Relaxed structures: GeBiTe3

A uniaxial stress strained GeBiTe3 along [1-100]. Positive strain is tensile. Indices refer to the conventional cell of the ordered crystal (R-3). The atoms and the rest of the lattice relaxed, so that the only stress is the imposed one.

GeBiTe3 (R-3), relaxed in LDA (CP2K):
{"group": "R-3", "cell": {"a": 7.309, "c": 20.717}, "sites": [["Bi", "6c", 0, 0, 0.1664], ["Ge", "6c", 0, 0, 0.4426], ["Te", "18f", 0.0001, 0.3365, 0.4034]]}

GeBiTe3 (R-3), +1.5% uniaxial strain along [1-100], relaxed in r2SCAN+D3(BJ) (our DFT code):
{"group": "P-1", "cell": {"a": 7.325, "b": 7.436, "c": 8.317, "alpha": 64.07, "beta": 64.55, "gamma": 60.49}, "sites": [["Bi", "2i", 0.1668, 0.1666, 0.4998], ["Ge", "2i", 0.4456, 0.4442, 0.6674], ["Te", "2i", 0.0736, 0.4072, 0.7768], ["Te", "2i", 0.2581, 0.925, 0.2219], ["Te", "2i", 0.4086, 0.7403, 0.7778]]}

GeBiTe3 (R-3), +1.5% uniaxial strain along [1-100], relaxed in rVV10 (our DFT code):
{"group": "P-1", "cell": {"a": 7.488, "b": 7.597, "c": 8.246, "alpha": 90.77, "beta": 116.38, "gamma": 119.52}, "sites": [["Bi", "2i", 0.3345, 0.1672, 0.502], ["Ge", "2i", 0.1155, 0.5584, 0.6749], ["Te", "2i", 0.1423, 0.7396, 0.2114], ["Te", "2i", 0.1888, 0.9297, 0.7893], ["Te", "2i", 0.4705, 0.4015, 0.212]]}

GeBiTe3 (R-3), +1.5% uniaxial strain along [1-100], relaxed in HSE06+D3(BJ) (our DFT code):
{"group": "P-1", "cell": {"a": 7.209, "b": 7.318, "c": 7.981, "alpha": 90.79, "beta": 116.22, "gamma": 119.51}, "sites": [["Bi", "2i", 0.3333, 0.1666, 0.5002], ["Ge", "2i", 0.1156, 0.5585, 0.6751], ["Te", "2i", 0.1432, 0.7388, 0.2091], ["Te", "2i", 0.1927, 0.9328, 0.7915], ["Te", "2i", 0.4688, 0.4031, 0.2098]]}

GeBiTe3 (R-3), +3% uniaxial strain along [1-100], relaxed in r2SCAN+D3(BJ) (our DFT code):
{"group": "P-1", "cell": {"a": 7.288, "b": 7.511, "c": 8.25, "alpha": 64.16, "beta": 65.13, "gamma": 60.97}, "sites": [["Bi", "2i", 0.1669, 0.1665, 0.4996], ["Ge", "2i", 0.4468, 0.4438, 0.6682], ["Te", "2i", 0.0742, 0.4072, 0.7759], ["Te", "2i", 0.2583, 0.9231, 0.2212], ["Te", "2i", 0.4101, 0.7385, 0.778]]}

GeBiTe3 (R-3), +3% uniaxial strain along [1-100], relaxed in rVV10 (our DFT code):
{"group": "P-1", "cell": {"a": 7.454, "b": 7.674, "c": 8.17, "alpha": 63.16, "beta": 64.11, "gamma": 60.95}, "sites": [["Bi", "2i", 0.1676, 0.167, 0.4975], ["Ge", "2i", 0.4442, 0.441, 0.6761], ["Te", "2i", 0.0698, 0.401, 0.7876], ["Te", "2i", 0.2595, 0.9282, 0.2092], ["Te", "2i", 0.4038, 0.7378, 0.7892]]}

GeBiTe3 (R-3), +3% uniaxial strain along [1-100], relaxed in HSE06+D3(BJ) (our DFT code):
{"group": "P-1", "cell": {"a": 7.173, "b": 7.391, "c": 7.917, "alpha": 63.39, "beta": 64.34, "gamma": 60.97}, "sites": [["Bi", "2i", 0.1668, 0.1666, 0.4994], ["Ge", "2i", 0.4441, 0.441, 0.6759], ["Te", "2i", 0.0664, 0.4028, 0.7894], ["Te", "2i", 0.2602, 0.9309, 0.2078], ["Te", "2i", 0.4053, 0.7371, 0.7907]]}

GeBiTe3 (R-3), +4.5% uniaxial strain along [1-100], relaxed in r2SCAN+D3(BJ) (our DFT code):
{"group": "P-1", "cell": {"a": 7.25, "b": 7.585, "c": 8.18, "alpha": 64.23, "beta": 65.74, "gamma": 61.45}, "sites": [["Bi", "2i", 0.167, 0.1664, 0.4994], ["Ge", "2i", 0.4482, 0.4435, 0.669], ["Te", "2i", 0.075, 0.4071, 0.775], ["Te", "2i", 0.2584, 0.9212, 0.2205], ["Te", "2i", 0.4115, 0.7367, 0.7781]]}

GeBiTe3 (R-3), +4.5% uniaxial strain along [1-100], relaxed in rVV10 (our DFT code):
{"group": "P-1", "cell": {"a": 7.417, "b": 7.751, "c": 8.1, "alpha": 63.19, "beta": 64.64, "gamma": 61.42}, "sites": [["Bi", "2i", 0.1678, 0.167, 0.4971], ["Ge", "2i", 0.4454, 0.4405, 0.6771], ["Te", "2i", 0.0704, 0.4007, 0.787], ["Te", "2i", 0.2597, 0.9267, 0.2081], ["Te", "2i", 0.4047, 0.7362, 0.7892]]}

GeBiTe3 (R-3), +4.5% uniaxial strain along [1-100], relaxed in HSE06+D3(BJ) (our DFT code):
{"group": "P-1", "cell": {"a": 7.134, "b": 7.464, "c": 7.846, "alpha": 92.45, "beta": 115.02, "gamma": 118.55}, "sites": [["Bi", "2i", 0.3336, 0.1667, 0.5011], ["Ge", "2i", 0.1139, 0.5595, 0.6768], ["Te", "2i", 0.1422, 0.7355, 0.2094], ["Te", "2i", 0.1894, 0.9293, 0.7931], ["Te", "2i", 0.4699, 0.4025, 0.2114]]}

GeBiTe3 (R-3), +4.5% uniaxial strain along [1-100], relaxed in LDA (CP2K):
{"group": "P-1", "cell": {"a": 7.211, "b": 7.533, "c": 7.875, "alpha": 63.15, "beta": 64.56, "gamma": 61.42}, "sites": [["Bi", "2i", 0.1671, 0.1665, 0.499], ["Ge", "2i", 0.4455, 0.4409, 0.6757], ["Te", "2i", 0.0684, 0.4016, 0.7891], ["Te", "2i", 0.2617, 0.9282, 0.206], ["Te", "2i", 0.4053, 0.7346, 0.7917]]}

GeBiTe3 (R-3), +4.5% uniaxial strain along [1-100], other dimensions held, relaxed in r2SCAN+D3(BJ) (our DFT code):
{"group": "P-1", "cell": {"a": 7.362, "b": 7.612, "c": 8.413, "alpha": 63.72, "beta": 64.05, "gamma": 61.08}, "sites": [["Bi", "2i", 0.1669, 0.1668, 0.4993], ["Ge", "2i", 0.4455, 0.4445, 0.6665], ["Te", "2i", 0.0841, 0.7379, 0.7727], ["Te", "2i", 0.2507, 0.5915, 0.2293], ["Te", "2i", 0.41, 0.0815, 0.7731]]}

GeBiTe3 (R-3), +4.5% uniaxial strain along [1-100], other dimensions held, relaxed in rVV10 (our DFT code):
{"group": "P-1", "cell": {"a": 7.521, "b": 7.776, "c": 8.347, "alpha": 62.89, "beta": 63.22, "gamma": 61.08}, "sites": [["Bi", "2i", 0.1677, 0.1674, 0.4974], ["Ge", "2i", 0.4427, 0.442, 0.6741], ["Te", "2i", 0.0789, 0.7373, 0.7836], ["Te", "2i", 0.2522, 0.5974, 0.2178], ["Te", "2i", 0.4037, 0.0767, 0.7844]]}

GeBiTe3 (R-3), +4.5% uniaxial strain along [1-100], other dimensions held, relaxed in HSE06+D3(BJ) (our DFT code):
{"group": "P-1", "cell": {"a": 7.245, "b": 7.491, "c": 8.071, "alpha": 63.0, "beta": 63.33, "gamma": 61.08}, "sites": [["Bi", "2i", 0.1673, 0.1673, 0.4985], ["Ge", "2i", 0.4425, 0.4418, 0.6743], ["Te", "2i", 0.0768, 0.7369, 0.7855], ["Te", "2i", 0.2527, 0.5964, 0.2156], ["Te", "2i", 0.4051, 0.0741, 0.7864]]}
